Relaxed structures: CdGa4As4Se

Films of CdGa4As4Se with (11-20) faces were cut to different thicknesses. Each has the bulk's composition, and bare surfaces. Indices refer to the conventional cell of the ordered crystal (R3m). The in-plane lattice was held at the bulk's, and all atoms relaxed.

CdGa4As4Se (R3m), relaxed in PBE (VASP):
{"group": "R3m", "cell": {"a": 4.104, "c": 51.059}, "sites": [["As", "3a", 0, 0, 0.0536], ["As", "3a", 0, 0, 0.248], ["As", "3a", 0, 0, 0.4517], ["As", "3a", 0, 0, 0.8498], ["Cd", "3a", 0, 0, 0.0023], ["Ga", "3a", 0, 0, 0.199], ["Ga", "3a", 0, 0, 0.4027], ["Ga", "3a", 0, 0, 0.5968], ["Ga", "3a", 0, 0, 0.8008], ["Se", "3a", 0, 0, 0.6451]]}

The (11-20) surface of CdGa4As4Se (R3m), 4.1 Å film, relaxed in PBE (VASP):
20
Lattice="17.1839 0 0 -0.9799 7.0397 0 0 0 15.0518" pbc="T T F"
As 14.148 2.876 6.249
Se 0.456 5.88 6.203
As 11.199 0.147 6.286
As 4.236 1.726 6.26
As 7.229 4.449 6.295
Ga 6.44 2.321 7.246
Cd 16.482 3.612 7.171
Ga 2.536 6.609 7.196
Ga 13.402 0.751 7.262
Ga 9.431 5.068 7.262
Ga 9.921 1.548 7.79
Ga 12.912 4.271 7.789
Ga 5.95 5.841 7.806
Cd 16.972 0.093 7.881
Ga 3.026 3.089 7.856
As 7.719 0.929 8.757
Se 0.946 2.36 8.849
As 10.709 3.666 8.766
As 3.746 5.246 8.792
As 13.658 6.395 8.803

The (11-20) surface of CdGa4As4Se (R3m), 6.2 Å film, relaxed in PBE (VASP):
30
Lattice="17.1839 0 0 -0.9799 7.0397 0 0 0 17.1036" pbc="T T F"
Se 0.351 6.018 6.205
As 11.037 0.327 6.297
As 4.117 1.838 6.282
As 13.894 3.123 6.268
As 7.069 4.614 6.286
Cd 16.413 3.612 6.742
Ga 13.391 0.811 6.921
Ga 6.472 2.309 6.911
Ga 9.419 5.073 6.917
Ga 2.583 6.569 6.892
As 7.735 0.916 8.552
Ga 10.258 1.193 8.552
Se 0.848 2.419 8.552
Ga 3.337 2.649 8.552
As 10.683 3.693 8.552
Ga 13.211 3.958 8.552
As 3.771 5.15 8.552
Ga 6.295 5.463 8.552
As 13.71 6.461 8.552
Cd -0.824 6.868 8.552
Ga 13.391 0.811 10.182
Ga 6.472 2.309 10.192
Ga 9.419 5.073 10.186
Ga 2.583 6.569 10.211
Cd 16.413 3.612 10.361
As 11.037 0.327 10.806
As 4.117 1.838 10.822
As 13.894 3.123 10.836
As 7.069 4.614 10.817
Se 0.351 6.018 10.898

The (11-20) surface of CdGa4As4Se (R3m), 8.2 Å film, relaxed in PBE (VASP):
40
Lattice="17.1839 0 0 -0.9799 7.0397 0 0 0 19.1554" pbc="T T F"
Se 0.383 5.998 6.09
As 11.014 0.33 6.294
As 4.118 1.844 6.261
As 13.891 3.116 6.255
As 7.081 4.607 6.302
Cd 16.387 3.656 6.805
Ga 13.328 0.848 7.025
Ga 6.426 2.347 7.025
Ga 9.394 5.114 7.046
Ga 2.541 6.612 6.973
Cd -0.922 6.923 8.27
Ga 10.171 1.282 8.447
Ga 3.255 2.753 8.421
Ga 13.171 4.055 8.448
Ga 6.209 5.545 8.45
As 7.675 0.963 8.614
Se 0.801 2.446 8.587
As 10.666 3.737 8.631
As 3.711 5.219 8.622
As 13.659 6.523 8.591
As 11.156 0.217 10.524
As 4.2 1.699 10.533
As 7.185 4.483 10.541
As 14.149 3.003 10.564
Se 0.311 5.966 10.569
Ga 13.661 0.535 10.708
Ga 6.699 2.026 10.705
Ga 9.681 4.802 10.709
Ga 2.765 6.272 10.735
Cd -0.432 3.403 10.885
Ga 9.884 1.594 12.109
Ga 12.838 4.368 12.131
Ga 5.936 5.867 12.131
Ga 3.031 3.092 12.183
Cd 16.877 0.137 12.35
As 7.571 1.087 12.854
As 10.524 3.85 12.861
As 3.628 5.363 12.895
As 13.401 6.636 12.9
Se 0.873 2.479 13.066
